Relaxed structures: Ge2VSbTe5

A uniaxial stress strained Ge2VSbTe5 along [11-20]. Positive strain is tensile. Indices refer to the conventional cell of the ordered crystal (P3m1). The atoms and the rest of the lattice relaxed, so that the only stress is the imposed one.

Ge2VSbTe5 (P3m1), spin-polarized, relaxed in rev-vdW-DF2 (VASP):
{"group": "P3m1", "cell": {"a": 4.16, "c": 16.668}, "sites": [["Ge", "1b", "1/3", "2/3", 0.8972], ["Ge", "1c", "2/3", "1/3", 0.1098], ["Sb", "1a", 0, 0, 0.6679], ["Te", "1a", 0, 0, 0.0128], ["Te", "1b", "1/3", "2/3", 0.2264], ["Te", "1b", "1/3", "2/3", 0.5635], ["Te", "1c", "2/3", "1/3", 0.4016], ["Te", "1c", "2/3", "1/3", 0.8012], ["V", "1a", 0, 0, 0.3196]]}

Ge2VSbTe5 (P3m1), -0.5% uniaxial strain along [11-20], spin-polarized, relaxed in rev-vdW-DF2 (VASP):
{"group": "Cm", "cell": {"a": 7.215, "b": 4.139, "c": 16.696, "beta": 90.14}, "sites": [["Ge", "2a", 0.167, 0.5, 0.8972], ["Ge", "2a", 0.3335, 0, 0.1098], ["Sb", "2a", 0.0009, 0, 0.6677], ["Te", "2a", 0.1662, 0.5, 0.2265], ["Te", "2a", 0.1673, 0.5, 0.5632], ["Te", "2a", 0.3325, 0, 0.4019], ["Te", "2a", 0.3334, 0, 0.8012], ["Te", "2a", 0.4997, 0.5, 0.0128], ["V", "2a", 0.4996, 0.5, 0.3197]]}

Ge2VSbTe5 (P3m1), +0.5% uniaxial strain along [11-20], spin-polarized, relaxed in rev-vdW-DF2 (VASP):
{"group": "Cm", "cell": {"a": 7.197, "b": 4.181, "c": 16.639, "beta": 90.14}, "sites": [["Ge", "2a", 0.1672, 0.5, 0.1098], ["Ge", "2a", 0.3339, 0, 0.8972], ["Sb", "2a", 0.0007, 0, 0.6679], ["Te", "2a", 0.1659, 0.5, 0.4016], ["Te", "2a", 0.1667, 0.5, 0.8012], ["Te", "2a", 0.3326, 0, 0.2264], ["Te", "2a", 0.3337, 0, 0.5635], ["Te", "2a", 0.4997, 0.5, 0.0127], ["V", "2a", 0.4997, 0.5, 0.3197]]}

Ge2VSbTe5 (P3m1), +1% uniaxial strain along [11-20], spin-polarized, relaxed in rev-vdW-DF2 (VASP):
{"group": "Cm", "cell": {"a": 7.183, "b": 4.202, "c": 16.622, "beta": 90.33}, "sites": [["Ge", "2a", 0.168, 0.5, 0.1097], ["Ge", "2a", 0.3347, 0, 0.8973], ["Sb", "2a", 0.0011, 0, 0.668], ["Te", "2a", 0.1654, 0.5, 0.4014], ["Te", "2a", 0.1665, 0.5, 0.8012], ["Te", "2a", 0.3317, 0, 0.2264], ["Te", "2a", 0.3338, 0, 0.5637], ["Te", "2a", 0.4992, 0.5, 0.0127], ["V", "2a", 0.4995, 0.5, 0.3197]]}

Ge2VSbTe5 (P3m1), +1% uniaxial strain along [11-20], other dimensions held, spin-polarized, relaxed in rev-vdW-DF2 (VASP):
{"group": "Cm", "cell": {"a": 7.205, "b": 4.202, "c": 16.667, "beta": 90.0}, "sites": [["Ge", "2a", 0.167, 0.5, 0.1096], ["Ge", "2a", 0.3344, 0, 0.8973], ["Sb", "2a", 0.0023, 0, 0.6682], ["Te", "2a", 0.1641, 0.5, 0.4009], ["Te", "2a", 0.1673, 0.5, 0.8013], ["Te", "2a", 0.3312, 0, 0.2262], ["Te", "2a", 0.3359, 0, 0.5642], ["Te", "2a", 0.4993, 0.5, 0.0127], ["V", "2a", 0.4985, 0.5, 0.3195]]}
